TiWAl (Fmm2)

The starting structure is that of WAl2 (P6_422), with half of the Al replaced by Ti in one ordered arrangement.

The geometry is from PBEsol (VASP, 450 eV cutoff) under symmetry constraints. Values from the machine-learned potential PET-OMat-S follow a separate relaxation.

Computing times, on virtual CPUs of a shared server
Method | k-points | One run
PBEsol (VASP) | 8×8×4 | 3.3 min on 2 CPUs
PET-OMat-S | n/a | under 1 s on 1 CPU
One run is the wall time to compute the 9-atom cell from scratch, at fixed geometry with those k-points, plus any analysis of its bands, orbitals and charges, which differs between methods.

The density of states is a broadened average over interpolated bands, and can be 20% or more from the value at the Fermi level itself.

The crystal is orthorhombic (Fmm2). Its primitive cell in extended XYZ format, in Å:
9
Lattice="2.2742 -4.374 -0.3792 2.2742 4.374 -0.3792 -1.1261 0 7.2643" pbc="T T T"
Al 2.096 -1.004 5.561
Al 1.711 3.439 3.253
Al 1.326 -1.004 0.945
Ti 3.595 0.522 0.536
Ti -0.173 0.522 5.97
Ti 1.711 -2.426 3.253
W 1.338 1.871 1.016
W 1.711 0.585 3.253
W 2.084 1.871 5.49

At 0 K, PET-OMat-S finds no imaginary vibration in a supercell of 72 atoms.

Formation energy (eV/atom): PBEsol gives −0.165, PET-OMat-S gives −0.176
Volume per atom (Å³): PBEsol gives 15.64, PET-OMat-S gives 16.08
Bulk modulus (GPa): PET-OMat-S gives 156
Density of states at E_F (states/eV per atom): PBEsol gives 0.81

It has no band gap in PBEsol, and the states at the Fermi level are mainly Ti d and W d. The force field EAM has no result, as it relaxes the parent to another structure.